Tetragonal YSc2InP from first principles

YSc2InP was derived from YSc2InN (P4/mmm) by replacing N by P.

Structure relaxed by r2SCAN in the program VASP. Also run on that structure: the hybrid HSE06 (VASP). Relaxed separately: PBEsol (VASP) and the machine-learned potential SevenNet-0.

Computing times, on virtual CPUs of a shared AMD EPYC server
Method | k-points | One run
r2SCAN (VASP) | 9×9×8 | not given
r2SCAN (GPAW) | 9×9×8 | 16 min on 8 CPUs
PBEsol (VASP) | 9×9×8 | not given
mBEEF (VASP) | 9×9×8 | not given
HSE06 (VASP) | 8×8×6 | not given
SevenNet-0 | n/a | under 1 s on 1 CPU
One run is the wall time to compute the 5-atom cell from scratch, at fixed geometry with those k-points, plus any analysis of its bands, orbitals and charges, which differs between methods. HSE06 (VASP) takes its exact exchange from every second k-point along each axis.

A machine-learned potential finds that this structure, once disturbed, distorts and gains at least 41 meV per atom. The formation energy's elemental references include orthorhombic P. HSE06 tends to make a metal's bands too wide and its moments too large, so a GGA is often nearer to measurement. The density of states is a broadened average over interpolated bands, and can be 20% or more from the value at the Fermi level itself.

Property | r2SCAN | HSE06 | PBEsol | SevenNet-0
Formation energy (eV/atom) | −0.877 | n/a | −0.773 | −0.721
Volume per atom (Å³) | 25.18 | n/a | 24.42 | 25.62
Bulk modulus (GPa) | n/a | n/a | n/a | 72
Density of states at E_F (states/eV per atom) | 0.44 | 0.35 | 0.44 | n/a

It has no band gap in r2SCAN, and the states at the Fermi level are mainly Sc d and Y d. It has none in HSE06 either.

At 0 K, SevenNet-0 finds a vibration that is very soft or unstable.

The crystal is tetragonal (P4/mmm). Its primitive cell in POSCAR format:
YSc2InP
1.0
0 0 4.9175
-4.9175 0 0
0 -5.2058 0
P Sc Y In
1 2 1 1
Direct
0 0 0.5
0 0.5 0.5
0.5 0 0.5
0 0 0
0.5 0.5 0